Tetragonal Ba4Au8SnBiAs6 from first principles

Ba4Au8SnBiAs6 was built from Ba2Ag4BiAs3 (P-4m2) by replacing 50% of the Bi by Sn in an ordered pattern, then replacing Ag by Au.

Method
We optimised the atoms and lattice with plane-wave r2SCAN in VASP, keeping the symmetry. For comparison we relaxed it with PBEsol (GPAW) and the machine-learned potential PET-OMat-S.

Computing times, on virtual CPUs of a shared Intel Xeon server
Method | k-points | One run
r2SCAN (VASP) | 5×5×5 | not given
PBEsol (GPAW) | 5×5×5 | 9.1 min on 8 CPUs
PET-OMat-S | n/a | under 1 s on 1 CPU
One run is the wall time to compute the 20-atom cell from scratch, at fixed geometry with those k-points, plus any analysis of its bands, orbitals and charges, which differs between methods.

The density of states is a broadened average over interpolated bands, and can be 20% or more from the value at the Fermi level itself.

Structure
data_Ba4Au8SnBiAs6
_symmetry_space_group_name_H-M 'I-42m'
_symmetry_Int_Tables_number 121
_cell_length_a 6.668
_cell_length_b 6.668
_cell_length_c 21.88
_cell_angle_alpha 90
_cell_angle_beta 90
_cell_angle_gamma 90
loop_
_atom_site_label
_atom_site_fract_x
_atom_site_fract_y
_atom_site_fract_z
As1 0 0.5 0
As2 0.2505 0.2505 0.3129
Au1 0 0.5 0.25
Au2 0 0 0.2477
Au3 0.2592 0.2592 0.4297
Ba1 0.2518 0.2518 0.1322
Sn1 0 0 0
Bi1 0 0 0.5

Properties
Formation energy (eV/atom): r2SCAN gives −0.616, PBEsol gives −0.573, PET-OMat-S gives −0.560
Volume per atom (Å³): r2SCAN gives 24.32, PBEsol gives 23.72, PET-OMat-S gives 25.03
Density of states within 0.4 eV of E_F (states/eV per atom): r2SCAN gives 0.33, PBEsol gives 0.33

It has no band gap in r2SCAN, and the states at the Fermi level are mainly Au d and As p.

Stability
At 0 K, PET-OMat-S finds a vibration that is very soft or unstable.